Relaxed structures: Cd3SeTe2

In Cd3SeTe2, every Cd atom was replaced by Mg, Zn or Hg. Each began in the structure of Cd3SeTe2, and the atoms and the lattice relaxed within its symmetry.

Mg3SeTe2 (P3m1), relaxed in LDA (GPAW) (doubtful):
{"group": "P3m1", "cell": {"a": 4.378, "c": 10.756}, "sites": [["Mg", "1a", 0, 0, 0.016], ["Mg", "1b", "1/3", "2/3", 0.3165], ["Mg", "1c", "2/3", "1/3", 0.6665], ["Se", "1b", "1/3", "2/3", 0.0801], ["Te", "1a", 0, 0, 0.7602], ["Te", "1c", "2/3", "1/3", 0.4108]]}

Zn3SeTe2 (P3m1), relaxed in LDA (GPAW):
{"group": "P3m1", "cell": {"a": 4.136, "c": 10.102}, "sites": [["Se", "1b", "1/3", "2/3", 0.0821], ["Te", "1a", 0, 0, 0.7568], ["Te", "1c", "2/3", "1/3", 0.4113], ["Zn", "1a", 0, 0, 0.013], ["Zn", "1b", "1/3", "2/3", 0.3205], ["Zn", "1c", "2/3", "1/3", 0.6661]]}

Hg3SeTe2 (P3m1), held on the lattice of Cd3SeTe2, relaxed in LDA (GPAW):
{"group": "P3m1", "cell": {"a": 4.429, "c": 10.825}, "sites": [["Hg", "1a", 0, 0, 0.0125], ["Hg", "1b", "1/3", "2/3", 0.3219], ["Hg", "1c", "2/3", "1/3", 0.6655], ["Se", "1b", "1/3", "2/3", 0.0809], ["Te", "1a", 0, 0, 0.757], ["Te", "1c", "2/3", "1/3", 0.4122]]}
